Relaxed structures: GaAlP2

One point defect at a time was put into GaAlP2: Ga-on-Al antisite; P vacancy (next to 1 Al, 2 Ga and 1 P); P-on-Ga antisite. The perfect cell has 32 atoms. Its lattice was held, and the atoms relaxed.

A neutral Ga-on-Al antisite in GaAlP2 (P21/m), 32-atom cell, relaxed in r2SCAN:
32
Lattice="4.4477 0 6.4509 -6.6705 7.7068 -0.0008 -6.6705 -7.7068 -0.0008" pbc="T T T"
P -8.344 -4.817 1.115
P -4.992 -2.9 1.111
P -8.357 -0.961 1.109
P -1.686 -0.966 1.11
P -11.662 0.973 1.111
P -4.982 0.965 1.091
P -8.356 2.89 1.11
P -4.982 4.815 1.091
Al -6.116 -0.962 1.918
Al -6.116 2.89 1.919
Al -6.116 6.742 1.918
Ga -6.116 -4.817 1.974
Ga -9.442 -2.892 2.005
Ga -2.78 -2.893 2.011
Ga -9.45 0.966 2.01
Ga -2.771 0.966 2.005
Ga -6.118 -0.954 4.434
Ga 0.553 -0.973 4.434
Ga -6.12 2.89 4.436
Ga 0.556 2.89 4.449
Al -2.773 -6.746 4.525
Al -2.773 -2.888 4.525
Al -2.781 0.964 4.519
Al -2.781 4.816 4.519
P -0.539 -2.894 5.349
P -3.909 -0.963 5.346
P 2.761 -0.964 5.347
P -7.21 0.967 5.348
P -0.54 0.959 5.326
P -3.909 2.89 5.346
P -0.54 4.821 5.326
P -3.9 -4.817 5.35

A neutral Ga-on-Al antisite in GaAlP2 (P21/m), 32-atom cell, relaxed in PBEsol:
32
Lattice="4.4336 0 6.4411 -6.6489 7.6822 -0.001 -6.6489 -7.6822 -0.001" pbc="T T T"
P -8.316 -4.801 1.115
P -4.975 -2.892 1.113
P -8.332 -0.957 1.108
P -1.683 -0.963 1.109
P -11.624 0.972 1.112
P -4.963 0.963 1.089
P -8.331 2.881 1.109
P -4.963 4.799 1.089
Al -6.097 -0.957 1.919
Al -6.097 2.881 1.921
Al -6.097 6.719 1.919
Ga -6.097 -4.801 1.971
Ga -9.411 -2.883 1.998
Ga -2.77 -2.883 2.006
Ga -9.419 0.963 2.005
Ga -2.762 0.963 1.999
Ga 0.55 -0.971 4.431
Ga -6.099 -0.95 4.43
Ga -6.101 2.881 4.433
Ga 0.555 2.881 4.44
Al -2.763 -6.724 4.514
Al -2.763 -2.879 4.514
Al -2.772 0.96 4.507
Al -2.772 4.801 4.507
P -3.888 -4.801 5.341
P -0.535 -2.885 5.342
P -3.899 -0.96 5.337
P 2.75 -0.961 5.338
P -7.184 0.965 5.341
P -0.535 0.956 5.316
P -3.899 2.881 5.337
P -0.535 4.806 5.316

A neutral P vacancy (next to 1 Al, 2 Ga and 1 P) in GaAlP2 (P21/m), 32-atom cell, relaxed in r2SCAN:
31
Lattice="4.4477 0 6.4509 -6.6705 7.7068 -0.0008 -6.6705 -7.7068 -0.0008" pbc="T T T"
P -8.346 -4.817 1.097
P -4.904 -2.917 1.066
P -8.337 -0.998 1.071
P -1.667 -0.928 1.072
P -11.575 0.99 1.065
P -5.061 1.008 1.076
P -5.061 4.772 1.076
Al -6.089 -4.817 1.903
Al -6.084 -0.984 1.893
Al -6.355 2.89 1.892
Al -6.084 6.764 1.893
Ga -2.704 -2.855 2.024
Ga -9.374 0.929 2.023
Ga -2.837 0.998 2.039
Ga -2.837 4.782 2.039
Ga -6.121 -0.99 4.413
Ga 0.549 -0.936 4.414
Ga -5.993 2.89 4.446
Ga 0.54 2.89 4.423
Al -2.735 -6.731 4.553
Al -2.735 -2.903 4.553
Al -2.851 1.083 4.577
Al -2.851 4.697 4.577
P -3.91 -4.817 5.331
P -0.489 -2.895 5.311
P -3.899 -0.958 5.309
P 2.771 -0.968 5.309
P -7.16 0.968 5.31
P -0.571 0.973 5.313
P -0.571 4.807 5.313
P -3.924 2.89 5.696

A neutral P vacancy (next to 1 Al, 2 Ga and 1 P) in GaAlP2 (P21/m), 32-atom cell, relaxed in PBEsol:
31
Lattice="4.4336 0 6.4411 -6.6489 7.6822 -0.001 -6.6489 -7.6822 -0.001" pbc="T T T"
P -8.321 -4.801 1.094
P -4.856 -2.916 1.063
P -8.311 -1.005 1.069
P -1.662 -0.916 1.07
P -11.505 0.996 1.062
P -5.063 1.017 1.079
P -5.063 4.745 1.079
Al -6.063 -4.801 1.897
Al -6.056 -0.994 1.886
Al -6.414 2.881 1.865
Al -6.056 6.756 1.886
Ga -2.623 -2.923 1.973
Ga -9.272 1.003 1.972
Ga -2.845 1.005 2.045
Ga -2.845 4.757 2.045
Ga -6.11 -0.991 4.404
Ga 0.539 -0.929 4.405
Ga -5.952 2.881 4.427
Ga 0.529 2.881 4.415
Al -2.717 -6.703 4.522
Al -2.717 -2.9 4.522
Al -2.865 1.103 4.593
Al -2.865 4.659 4.593
P -3.905 -4.801 5.317
P -0.477 -2.891 5.299
P -3.891 -0.96 5.296
P 2.758 -0.96 5.297
P -7.126 0.971 5.298
P -0.581 0.973 5.308
P -0.581 4.789 5.308
P -3.932 2.881 5.825

A neutral P-on-Ga antisite in GaAlP2 (P21/m), 32-atom cell, relaxed in r2SCAN:
32
Lattice="4.4477 0 6.4509 -6.6705 7.7068 -0.0008 -6.6705 -7.7068 -0.0008" pbc="T T T"
P -5.003 0.998 0.978
P -5.003 4.782 0.978
P -8.373 -0.967 1.114
P -1.703 -0.96 1.114
P -8.376 2.89 1.112
P -8.345 -4.817 1.16
P -4.983 -2.893 1.185
P -11.653 0.966 1.184
Al -6.12 -0.928 1.88
Al -6.132 2.89 1.9
Al -6.12 6.708 1.88
Al -6.182 -4.817 2.023
Ga -2.826 0.973 1.962
Ga -2.826 4.807 1.962
Ga -2.756 -2.89 2.063
Ga -9.426 0.963 2.063
Ga -6.07 -0.988 4.406
Ga 0.6 -0.939 4.406
Ga -6.143 2.89 4.442
Al -2.897 0.961 4.465
P 0.427 2.89 4.544
Al -2.897 4.819 4.465
Al -2.667 -2.876 4.581
Al -9.337 0.949 4.58
P -0.644 1.02 5.197
P -0.644 4.76 5.197
P -3.946 2.89 5.349
P -0.464 -2.84 5.404
P -3.897 -1.003 5.355
P 2.773 -0.924 5.356
P -7.134 0.913 5.403
P -3.525 -4.817 5.478

A neutral P-on-Ga antisite in GaAlP2 (P21/m), 32-atom cell, relaxed in PBEsol:
32
Lattice="4.4336 0 6.4411 -6.6489 7.6822 -0.001 -6.6489 -7.6822 -0.001" pbc="T T T"
P -4.944 0.996 1.033
P -4.944 4.766 1.033
P -1.683 -0.974 1.121
P -8.332 -0.947 1.12
P -8.324 2.881 1.124
P -4.973 -2.882 1.162
P -11.622 0.961 1.161
P -1.692 2.881 1.168
Al -6.089 -0.92 1.892
Al -6.087 2.881 1.929
Al -6.089 6.682 1.892
Al -6.126 -4.801 1.969
Ga -9.426 -2.865 2.005
Ga -2.757 -2.891 2.035
Ga -2.777 0.944 2.006
Ga -9.406 0.97 2.034
Ga 0.593 -1.008 4.394
Ga -6.056 -0.913 4.393
Ga -6.114 2.881 4.433
Al -2.779 -6.728 4.526
Al -2.779 -2.875 4.526
Al -2.791 0.993 4.482
P 0.525 2.881 4.458
Al -2.791 4.769 4.482
P -7.165 -2.908 5.238
P -0.516 0.988 5.239
P -3.874 -0.941 5.349
P -3.909 -4.801 5.383
P -0.557 -2.888 5.369
P 2.775 -0.98 5.35
P -7.206 0.967 5.368
P -3.916 2.881 5.351
